HgCoS2 (R-3m)

This crystal was derived from AuCoS2 (R-3m) by replacing Au by Hg.

Method
The geometry is from PBEsol (VASP, 450 eV cutoff) under symmetry constraints. Single-point runs followed with the hybrid HSE06 (VASP). Values from the machine-learned potential MACE-MPA-0 and r2SCAN (VASP) follow a separate relaxation.

Computing times, on virtual CPUs of a shared Intel Xeon server
Method | k-points | One run
PBEsol (VASP) | 13×13×13 | not given
r2SCAN (VASP) | 13×13×13 | not given
mBEEF (VASP) | 13×13×13 | not given
HSE06 (VASP) | 12×12×12 | not given
RPA@r2SCAN (VASP) | n/a | not given
MACE-MPA-0 | n/a | under 1 s on 1 CPU
PBEsol+DMFT (w2dynamics) | 12×12×12 | 5.7 min on 8 CPUs
One run is the wall time to compute the 4-atom cell from scratch, at fixed geometry with those k-points, plus any analysis of its bands, orbitals and charges, which differs between methods. HSE06 (VASP) takes its exact exchange from every second k-point along each axis. The RPA's time for a cell covers about twenty starts of its program, on the primitive cell and several k-meshes, which count as one run. DMFT's k-points and times are for primitive cells, which can have fewer atoms, and one run covers its bands and all the iterations of its loop.

A machine-learned potential finds that this structure, once disturbed, distorts and gains at least 8 meV per atom. The properties listed below are for a state with no moment on Co. The formation energy's elemental references include the S8 molecule. HSE06 tends to make a metal's bands too wide and its moments too large, so a GGA is often nearer to measurement. The density of states is a broadened average over interpolated bands, and can be 20% or more from the value at the Fermi level itself.

Structure
Trigonal, R-3m (No. 166, hexagonal axes), with a = 3.340 Å, c = 22.035 Å
S 6c (0, 0, 0.3830)
Co 3a (0, 0, 0)
Hg 3b (0, 0, 1/2)

Properties
Property | PBEsol | HSE06 | MACE-MPA-0 | r2SCAN
Formation energy (eV/atom) | −0.337 | n/a | −0.237 | −0.305
Volume per atom (Å³) | 17.74 | n/a | 20.04 | 18.43
Bulk modulus (GPa) | 73 | n/a | 37 | 69
Density of states at E_F (states/eV per atom) | 0.53 | 0.45 | n/a | 0.56
Shear modulus (GPa) | 23 | n/a | 12 | 21
Debye temperature from elasticity (K) | 223 | n/a | 165 | 214
Highest phonon at Γ (cm⁻¹) | n/a | n/a | 299 | n/a

It has no band gap in PBEsol, and the states at the Fermi level are mainly Co d and S p. It has none in HSE06 either. Local-orbital LDA in the program SIESTA disagrees on the formation energy, giving −0.561 eV/atom. Dynamical mean-field theory (PBEsol+DMFT in w2dynamics; U = 7.3 eV and J = 0.88 eV on Co d; a static U of 3 eV on S p) describes the paramagnet at 600 K. Such results depend on U and J, and some true Mott insulators stay metals. The paramagnet is a Fermi liquid. It has a mass enhancement of 1.2 and no large unscreened d moment.

Stability
At 0 K, local-orbital LDA in the program SIESTA finds almost no stiffness against one strain. The RPA's numerical error is about 5 meV per atom in a crystal with a clear gap and 15 in one without, or at times three times that, so it doesn't resolve smaller differences. Its formation energies count from magnetic elements whose own energies can be 0.1 to 0.2 eV per atom off. In RPA@r2SCAN (VASP), at the PBEsol geometry and so with some strain energy, this crystal's formation energy from the elements is −0.284 eV/atom.